Relaxed structures: MnFe2Pd3

Shear strain was applied to MnFe2Pd3 between [001] and [100]. The strain is the decrease of the right angle between them, in hundredths of a radian. Only the atoms relaxed in the strained cells.

MnFe2Pd3 (P4/mmm), +1.5% shear strain between [001] and [100], spin-polarized, relaxed in PBE (VASP):
{"group": "P2/m", "cell": {"a": 2.775, "b": 2.775, "c": 11.106, "beta": 90.86}, "sites": [["Fe", "2m", 0.0002, 0, 0.1653], ["Mn", "1c", 0, 0, 0.5], ["Pd", "1e", 0.5, 0.5, 0], ["Pd", "2n", 0.4991, 0.5, 0.6702]]}

MnFe2Pd3 (P4/mmm), +3% shear strain between [001] and [100], spin-polarized, relaxed in PBE (VASP):
{"group": "P2/m", "cell": {"a": 2.775, "b": 2.775, "c": 11.106, "beta": 91.72}, "sites": [["Fe", "2m", 0.0005, 0, 0.1653], ["Mn", "1c", 0, 0, 0.5], ["Pd", "1e", 0.5, 0.5, 0], ["Pd", "2n", 0.4981, 0.5, 0.6702]]}

MnFe2Pd3 (P4/mmm), +4.5% shear strain between [001] and [100], spin-polarized, relaxed in PBE (VASP):
{"group": "P2/m", "cell": {"a": 2.775, "b": 2.775, "c": 11.108, "beta": 92.58}, "sites": [["Fe", "2m", 0.001, 0, 0.1653], ["Mn", "1c", 0, 0, 0.5], ["Pd", "1e", 0.5, 0.5, 0], ["Pd", "2n", 0.4968, 0.5, 0.6702]]}
